Relaxed structures: RhCu

One point defect at a time was put into RhCu: Cu vacancy; Cu-on-Rh antisite. The perfect cell has 32 atoms. Its lattice was held, and the atoms relaxed.

RhCu (P4/nmm), relaxed in r2SCAN:
{"group": "P4/nmm", "origin": 2, "cell": {"a": 2.689, "c": 7.033}, "sites": [["Cu", "2c", 0.25, 0.25, 0.3863], ["Rh", "2c", 0.25, 0.25, 0.8708]]}

RhCu (P4/nmm), relaxed in PBEsol:
{"group": "P4/nmm", "origin": 2, "cell": {"a": 2.671, "c": 7.029}, "sites": [["Cu", "2c", 0.25, 0.25, 0.3857], ["Rh", "2c", 0.25, 0.25, 0.8712]]}

A neutral Cu vacancy in RhCu (P4/nmm), 32-atom cell, relaxed in r2SCAN:
{"group": "I4mm", "cell": {"a": 7.604, "c": 14.066}, "sites": [["Cu", "2a", 0, 0, 0.6816], ["Cu", "4b", 0, 0.5, 0.1815], ["Cu", "8c", 0.2481, 0.2481, 0.682], ["Cu", "8d", 0, 0.2441, 0.0712], ["Cu", "8d", 0, 0.2512, 0.5674], ["Rh", "2a", 0, 0, 0.4383], ["Rh", "2a", 0, 0, 0.9397], ["Rh", "4b", 0, 0.5, 0.4386], ["Rh", "8c", 0.2494, 0.2494, 0.9398], ["Rh", "8d", 0, 0.247, 0.3086], ["Rh", "8d", 0, 0.2505, 0.8105]]}

A neutral Cu vacancy in RhCu (P4/nmm), 32-atom cell, relaxed in PBEsol:
{"group": "I4mm", "cell": {"a": 7.553, "c": 14.058}, "sites": [["Cu", "2a", 0, 0, 0.6819], ["Cu", "4b", 0, 0.5, 0.1818], ["Cu", "8c", 0.2482, 0.2482, 0.6823], ["Cu", "8d", 0, 0.2439, 0.0709], ["Cu", "8d", 0, 0.2512, 0.5672], ["Rh", "2a", 0, 0, 0.4383], ["Rh", "2a", 0, 0, 0.9393], ["Rh", "4b", 0, 0.5, 0.4384], ["Rh", "8c", 0.2495, 0.2495, 0.9396], ["Rh", "8d", 0, 0.2472, 0.3088], ["Rh", "8d", 0, 0.2506, 0.8107]]}

A neutral Cu-on-Rh antisite in RhCu (P4/nmm), 32-atom cell, relaxed in r2SCAN:
{"group": "I4mm", "cell": {"a": 7.604, "c": 14.066}, "sites": [["Cu", "2a", 0, 0, 0.1812], ["Cu", "2a", 0, 0, 0.6814], ["Cu", "2a", 0, 0, 0.945], ["Cu", "4b", 0, 0.5, 0.1826], ["Cu", "8c", 0.2495, 0.2495, 0.1818], ["Cu", "8d", 0, 0.2491, 0.0667], ["Cu", "8d", 0, 0.2511, 0.5683], ["Rh", "2a", 0, 0, 0.4411], ["Rh", "4b", 0, 0.5, 0.4391], ["Rh", "8c", 0.2493, 0.2493, 0.9392], ["Rh", "8d", 0, 0.2479, 0.8107], ["Rh", "8d", 0, 0.2492, 0.3103]]}

A neutral Cu-on-Rh antisite in RhCu (P4/nmm), 32-atom cell, relaxed in PBEsol:
{"group": "I4mm", "cell": {"a": 7.553, "c": 14.058}, "sites": [["Cu", "2a", 0, 0, 0.1817], ["Cu", "2a", 0, 0, 0.6819], ["Cu", "2a", 0, 0, 0.9442], ["Cu", "4b", 0, 0.5, 0.1828], ["Cu", "8c", 0.2494, 0.2494, 0.1821], ["Cu", "8d", 0, 0.249, 0.0665], ["Cu", "8d", 0, 0.251, 0.5681], ["Rh", "2a", 0, 0, 0.4406], ["Rh", "4b", 0, 0.5, 0.439], ["Rh", "8c", 0.2494, 0.2494, 0.9391], ["Rh", "8d", 0, 0.248, 0.8108], ["Rh", "8d", 0, 0.2494, 0.3106]]}
